Y4SnN2S (P-6m2)

This crystal was derived from Sc4SnN2S (P-6m2) by replacing Sc by Y.

The geometry is from r2SCAN (500 eV cutoff) under symmetry constraints. Values from PBEsol and the machine-learned potential PET-MAD-S 1.6 follow a separate relaxation.

Computing times, on virtual CPUs of a shared AMD EPYC server
Method | k-points | One run
r2SCAN | 13×13×3 | 65 s on 1 CPU
PBEsol | 13×13×3 | 33 s on 1 CPU
r2SCAN+SOC | 13×13×3 | 3.3 min on 2 CPUs
HSE06 | 11×11×3 | 56 s on 6 CPUs
HSEsol | 11×11×3 | 75 s on 6 CPUs
PET-MAD-S 1.6 | n/a | under 1 s on 1 CPU
One run is the wall time to compute the 8-atom cell from scratch, at fixed geometry with those k-points, plus any analysis of its bands, orbitals and charges, which differs between methods.

The formation energy's elemental references include the S8 molecule. The resistivity is only the part that phonons cause in a perfect, ordered crystal, by the Boltzmann equation with harmonic phonons and no thermal expansion. In tests, half of 74 compounds measured 1.1 to 2 times r2SCAN's value, or 1.2 to 2.1 times PBEsol's, in part from their defects. A quarter measured more, carbides often several times as much, and a few about a third less than was computed. The mean over directions is the inverse of the mean conductivity, and is near a polycrystal's value.

The crystal is hexagonal (P-6m2). Its primitive cell in POSCAR format:
Y4SnN2S
1.0
3.5798 0 0
-1.7899 3.1002 0
0 0 13.9513
N S Y Sn
2 1 4 1
Direct
0.6667 0.3333 0.2732
0.6667 0.3333 0.7268
0.3333 0.6667 0.5
0 0 0.3656
0 0 0.6344
0.3333 0.6667 0.178
0.3333 0.6667 0.822
0 0 0

At 0 K, r2SCAN finds no imaginary vibration in a supercell of 256 atoms.

Formation energy (eV/atom): r2SCAN gives −1.719, PBEsol gives −1.647, PET-MAD-S 1.6 gives −1.736
Volume per atom (Å³): r2SCAN gives 19.35, PBEsol gives 18.78, PET-MAD-S 1.6 gives 19.29
Resistivity from phonons at 300 K (mean over directions), in μΩ cm: r2SCAN gives 36.1, PBEsol gives 25.6
Bulk modulus (GPa): PBEsol gives 112, PET-MAD-S 1.6 gives 102

It has no band gap in r2SCAN, and the states at the Fermi level are mainly Y d. It has none in HSE06 or HSEsol either.